Crystal record: SrLa (P-6m2)

The starting structure is that of Sr (P6_3/mmc), with half of the Sr replaced by La in one ordered arrangement.

Method
The geometry is from PBEsol (GPAW, 450 eV cutoff) under symmetry constraints. Values from the machine-learned potential SevenNet-0 follow a separate relaxation.

Computing times, on virtual CPUs of a shared server
Method | k-points | One run
PBEsol (GPAW) | 11×11×6 | 42 s on 2 CPUs
SevenNet-0 | n/a | under 1 s on 1 CPU
One run is the wall time to compute the 2-atom cell from scratch, at fixed geometry with those k-points, plus any analysis of its bands, orbitals and charges, which differs between methods.

The density of states is a broadened average over interpolated bands, and can be 20% or more from the value at the Fermi level itself. The Fermi velocity is from interpolated bands, which at times puts it 10 to 20% too low.

Structure
data_SrLa
_symmetry_space_group_name_H-M 'P-6m2'
_symmetry_Int_Tables_number 187
_cell_length_a 3.853
_cell_length_b 3.853
_cell_length_c 6.438
_cell_angle_alpha 90
_cell_angle_beta 90
_cell_angle_gamma 120
loop_
_atom_site_label
_atom_site_fract_x
_atom_site_fract_y
_atom_site_fract_z
Sr1 0.6667 0.3333 0
La1 0 0 0.5

Stability
At 0 K, PBEsol finds no imaginary vibration at the zone centre. In PBEsol it is unstable against its elements.

Properties
Property | PBEsol | SevenNet-0
Formation energy (eV/atom) | 0.169 | 0.143
Volume per atom (Å³) | 41.39 | 44.65
Bulk modulus (GPa) | n/a | 18
Density of states at E_F (states/eV per atom) | 1.70 | n/a
Highest phonon at Γ (cm⁻¹) | 108 | 77
Mean Fermi velocity (10⁵ m/s) | 2.3 | n/a

It has no band gap in PBEsol, and the states at the Fermi level are mainly La d and Sr d.